Computed properties of Ni2AsPO8 (Imm2)

This crystal was built from NiAsO4 (I41md) by replacing 50% of the As by P in an ordered pattern.

Method
The geometry is from r2SCAN (VASP, 520 eV cutoff) under symmetry constraints. Single-point runs followed with the hybrid HSE06 (VASP). Values from PBEsol (VASP) follow a separate relaxation.

Computing times, on virtual CPUs of a shared Intel Xeon server
Method | k-points | One run
r2SCAN (VASP) | 6×6×6 | not given
r2SCAN (GPAW) | 6×6×6 | 8 min on 8 CPUs
PBEsol (VASP) | 6×6×6 | not given
TPSS (VASP) | 6×6×6 | not given
TM (VASP) | 6×6×6 | not given
SCAN0 (VASP) | 4×4×4 | not given
HSE06 (VASP) | 4×4×4 | not given
One run is the wall time to compute the 12-atom cell from scratch, at fixed geometry with those k-points, plus any analysis of its bands, orbitals and charges, which differs between methods.

A machine-learned potential finds that this structure, once disturbed, distorts and gains at least 74 meV per atom. The formation energy's elemental references include orthorhombic P. The spins were started parallel, and another order may lie lower.

Properties
Method | Band gap (eV) | Formation energy (eV/atom) | Spin moment per atom (μB) | Volume per atom (Å³)
r2SCAN | 0.14 | −1.393 | 0.17 | 8.85
HSE06 | 1.33 | n/a | 0.17 | n/a
PBEsol | 0.00 | −1.268 | 0.17 | 8.81

The r2SCAN gap is so narrow that the bands may be crossed or inverted. The machine-learned potential PET-OMat-S disagrees on the volume per atom, giving 9.48 Å³. PBEsol+DMFT in the program w2dynamics has no result, as its Monte Carlo chains stayed in different states.

Stability
At 0 K, PBEsol finds it unstable against strain.

Structure
The crystal is orthorhombic, Imm2 (No. 44), with a = 6.171 Å, b = 6.177 Å, c = 5.569 Å. Its sites are O 4c (0.180, 0, 0.978), 4d (0, 0.308, 0.248), 4c (0.181, 0, 0.533), 4d (0, 0.305, 0.765); Ni 2a (0, 0, 0.249), 2b (0, 1/2, 0.499); P 2a (0, 0, 0.761); As 2b (0, 1/2, 0.012). Ni has 6 O at 1.84 to 1.98 Å; As has 6 O at 1.77 to 1.97 Å; P has 6 O at 1.64 to 1.89 Å.